Relaxed structures: K2PbZrTe4

One point defect at a time was put into K2PbZrTe4: Pb-on-Te antisite (next to 3 K, 1 Pb and 2 Zr); Pb vacancy. The perfect cell has 32 atoms. Its lattice was held, and the atoms relaxed.

A neutral Pb-on-Te antisite (next to 3 K, 1 Pb and 2 Zr) in K2PbZrTe4 (P2/m), 32-atom cell, relaxed in r2SCAN:
32
Lattice="5.5055 0 8.0824 -7.9294 8.862 0.0098 -7.9294 -8.862 0.0098" pbc="T T T"
K -7.899 -4.401 0.071
K -7.908 0.052 0.054
K -7.908 4.379 0.054
K -7.899 8.832 0.071
Te -2.918 -4.508 2.321
Te -2.841 -0.071 2.285
Te -10.847 0.077 2.331
Te -2.841 4.502 2.285
Te -6.363 -2.19 2.436
Te -6.363 6.621 2.436
Te -6.354 2.216 2.457
Pb -6.214 -6.647 2.64
Pb -1.459 2.216 3.869
Pb -9.131 -2.207 4.019
Pb -1.202 -2.224 4.009
Zr -5.205 -0.083 4.034
Zr -5.205 4.514 4.034
Pb -9.148 2.216 4.064
Zr -5.083 -4.408 4.208
Zr -5.083 8.839 4.208
Te -7.603 -4.495 5.629
Te 0.326 0.064 5.619
Te -3.914 2.216 5.615
Te -7.562 -0.011 5.732
Te -7.562 4.442 5.732
Te -3.861 -6.647 5.841
Te -3.902 -2.123 5.757
Te -3.902 6.554 5.757
K -6.44 -2.229 8.032
K 1.49 -2.202 8.023
K -6.364 2.216 7.951
K 1.511 2.216 8.064

A neutral Pb-on-Te antisite (next to 3 K, 1 Pb and 2 Zr) in K2PbZrTe4 (P2/m), 32-atom cell, relaxed in PBEsol:
32
Lattice="5.4532 0 8.0034 -7.8381 8.7164 -0.0012 -7.8381 -8.7164 -0.0012" pbc="T T T"
K -7.809 0.066 0.047
K -7.809 4.292 0.047
K -7.814 -4.335 0.074
K 0.024 -0.023 0.075
Te -2.817 -0.094 2.248
Te -2.817 4.452 2.248
Te -2.88 -4.432 2.29
Te -10.718 0.074 2.289
Te -6.285 -2.165 2.396
Te -6.269 2.179 2.431
Te -6.285 6.523 2.396
Pb -6.149 -6.537 2.687
Pb -1.438 2.179 3.775
Pb -9.021 -2.156 3.939
Pb -1.183 -2.202 3.94
Zr -5.147 -0.09 3.995
Pb -9.036 2.179 4.003
Zr -5.147 4.448 3.995
Zr -5.001 -4.294 4.181
Zr -5.001 8.653 4.181
Te -7.515 -4.445 5.527
Te 0.323 0.087 5.528
Te -3.868 2.179 5.532
Te -3.828 -2.084 5.705
Te -7.48 -0.012 5.665
Te -7.48 4.37 5.665
Te -3.828 6.442 5.705
Te -3.791 -6.537 5.779
K -6.366 -2.2 7.919
K 1.472 -2.158 7.92
K -6.28 2.179 7.858
K 1.513 2.179 7.979

A neutral Pb-on-Te antisite (next to 3 K, 1 Pb and 2 Zr) in K2PbZrTe4 (P2/m), 32-atom cell, relaxed in r2SCAN+rVV10:
32
Lattice="5.4774 0 8.0119 -7.8795 8.7921 0.0033 -7.8795 -8.7921 0.0033" pbc="T T T"
K -7.843 -4.366 0.057
K -7.861 0.05 0.051
K -7.861 4.346 0.051
K -7.843 8.762 0.057
Te -2.808 -0.071 2.246
Te -2.808 4.467 2.246
Te -2.893 -4.472 2.286
Te -10.772 0.076 2.29
Te -6.329 -2.175 2.395
Te -6.32 2.198 2.417
Te -6.329 6.571 2.395
Pb -6.175 -6.594 2.568
Pb -1.406 2.198 3.825
Pb -9.079 -2.18 3.971
Pb -1.199 -2.216 3.968
Zr -5.163 -0.08 3.992
Pb -9.09 2.198 4.022
Zr -5.163 4.476 3.992
Zr -5.062 -4.373 4.166
Zr 2.817 -0.023 4.162
Te -7.57 -4.451 5.598
Te 0.309 0.055 5.594
Te -3.858 2.198 5.564
Te -3.871 -2.113 5.715
Te -7.513 -0.009 5.688
Te -7.513 4.405 5.688
Te -3.871 6.509 5.715
Te -3.839 -6.594 5.794
K -6.306 2.198 7.87
K -6.395 -2.21 7.958
K 1.485 -2.186 7.955
K 1.502 2.198 7.993

A neutral Pb vacancy in K2PbZrTe4 (P2/m), 32-atom cell, relaxed in r2SCAN:
{"group": "C2/m", "cell": {"a": 15.859, "b": 17.724, "c": 9.779, "beta": 124.19}, "sites": [["K", "2a", 0, 0, 0], ["K", "2b", 0, 0.5, 0], ["K", "4g", 0, 0.2509, 0], ["K", "8j", 0.2461, 0.3762, 0.9941], ["Pb", "2c", 0, 0, 0.5], ["Pb", "4h", 0, 0.2562, 0.5], ["Te", "4i", 0.2424, 0, 0.6991], ["Te", "4i", 0.2448, 0.5, 0.6983], ["Te", "8j", 0.0278, 0.1262, 0.2963], ["Te", "8j", 0.0292, 0.3776, 0.2941], ["Te", "8j", 0.2431, 0.2513, 0.7003], ["Zr", "8j", 0.2452, 0.3763, 0.5027]]}

A neutral Pb vacancy in K2PbZrTe4 (P2/m), 32-atom cell, relaxed in PBEsol:
{"group": "C2/m", "cell": {"a": 15.676, "b": 17.433, "c": 9.685, "beta": 124.28}, "sites": [["K", "2a", 0, 0, 0], ["K", "2b", 0, 0.5, 0], ["K", "4g", 0, 0.2525, 0], ["K", "8j", 0.2466, 0.376, 0.9948], ["Pb", "2c", 0, 0, 0.5], ["Pb", "4h", 0, 0.2563, 0.5], ["Te", "4i", 0.2421, 0, 0.6971], ["Te", "4i", 0.244, 0.5, 0.6994], ["Te", "8j", 0.0278, 0.1267, 0.2955], ["Te", "8j", 0.029, 0.3794, 0.2959], ["Te", "8j", 0.243, 0.2502, 0.6995], ["Zr", "8j", 0.2462, 0.3763, 0.5045]]}

A neutral Pb vacancy in K2PbZrTe4 (P2/m), 32-atom cell, relaxed in r2SCAN+rVV10:
{"group": "C2/m", "cell": {"a": 15.759, "b": 17.584, "c": 9.705, "beta": 124.33}, "sites": [["K", "2a", 0, 0, 0], ["K", "2b", 0, 0.5, 0], ["K", "4g", 0, 0.2522, 0], ["K", "8j", 0.247, 0.3761, 0.9952], ["Pb", "2c", 0, 0, 0.5], ["Pb", "4h", 0, 0.2558, 0.5], ["Te", "4i", 0.2429, 0, 0.7005], ["Te", "4i", 0.2439, 0.5, 0.7003], ["Te", "8j", 0.0268, 0.1262, 0.2937], ["Te", "8j", 0.0272, 0.3787, 0.2942], ["Te", "8j", 0.2435, 0.2507, 0.7021], ["Zr", "8j", 0.2449, 0.3763, 0.503]]}
